Ti3CoB8 (P6/mmm)

The starting structure is that of Ta3AlB8 (P6/mmm), with Al replaced by Co, and Ta replaced by Ti.

Method
VASP relaxed the atoms and the lattice in PBE, with PBE PAW potentials (B, Ti_pv, Co), a 520 eV cutoff, Gaussian smearing of 0.1 eV and 10×10×2 k-points along the computed cell's own vectors. The spins are collinear and spin–orbit coupling is left out, so no moment has an orbital part. An atom's moment is the part within a sphere round it, so the atoms' moments needn't add up to the cell's.

Computing times, on virtual CPUs of a shared server
Method | k-points | Work | Runs | Total CPU time
PBE (VASP) | 10×10×2 | 1 cell of 12 atoms, relaxed | 6 | 88 min
A total includes any relaxation, mostly from another method's geometry, and further runs for band edges, spin states, other properties or references, whose cells and meshes can differ.

The PBE formation energy is against the pure elements, each relaxed by the same method, and has no fitted corrections. In a test on known compounds, such values lay typically 0.05 eV per atom from measured enthalpies, and over 0.18 in one case of ten. It doesn't show whether the crystal is stable against other compounds.

Structure
The crystal is hexagonal (P6/mmm). Its 12-atom cell in extended XYZ format, in Å:
12
Lattice="3.041 0 0 -1.5205 2.6336 0 0 0 12.3283" pbc="T T T"
B 0 1.756 10.948
B 0 1.756 7.775
B 0 1.756 4.554
B 0 1.756 1.381
B 1.521 0.878 10.948
B 1.521 0.878 7.775
B 1.521 0.878 4.554
B 1.521 0.878 1.381
Ti 0 0 9.408
Ti 0 0 6.164
Ti 0 0 2.92
Co 0 0 0

Spin moments in μB, in the same order of atoms:
PBE: 0.00 0.00 0.00 0.00 0.00 0.00 0.00 0.00 0.00 0.00 0.00 0.00

Results
Property | Method and value
Net spin moment of the 12-atom cell | PBE gives 0.00 μB
Formation energy | PBE gives −0.808 eV/atom
Volume | PBE gives 8.23 Å³ per atom

In PBE the state given has no atom with a moment of 0.1 μB or more, and no gap or one of under 0.1 eV. Its spins started with sizes of 2.5 μB on Co. The crystal was first relaxed from a start with parallel spins, and two other patterns of signs were then tried at that geometry. Both ended with much the same moments as the first. An order that wasn't tried may lie lower. The relaxation kept the symmetry of the atoms and their starting spins. Any distortions of under 0.02 Å were then averaged out.